Relaxed structures: BaSnO2S

Hydrostatic pressure was applied to BaSnO2S. The atoms and the lattice relaxed at each pressure.

BaSnO2S (P4/mmm), at 1.5 GPa, relaxed in PBEsol (VASP):
{"group": "P4/mmm", "cell": {"a": 4.221, "c": 4.935}, "sites": [["Ba", "1d", 0.5, 0.5, 0.5], ["O", "2f", 0, 0.5, 0], ["S", "1b", 0, 0, 0.5], ["Sn", "1a", 0, 0, 0]]}

BaSnO2S (P4/mmm), at 3 GPa, relaxed in PBEsol (VASP):
{"group": "P4/mmm", "cell": {"a": 4.204, "c": 4.904}, "sites": [["Ba", "1d", 0.5, 0.5, 0.5], ["O", "2f", 0, 0.5, 0], ["S", "1b", 0, 0, 0.5], ["Sn", "1a", 0, 0, 0]]}

BaSnO2S (P4/mmm), at 6 GPa, relaxed in PBEsol (VASP):
{"group": "P4/mmm", "cell": {"a": 4.174, "c": 4.849}, "sites": [["Ba", "1d", 0.5, 0.5, 0.5], ["O", "2f", 0, 0.5, 0], ["S", "1b", 0, 0, 0.5], ["Sn", "1a", 0, 0, 0]]}
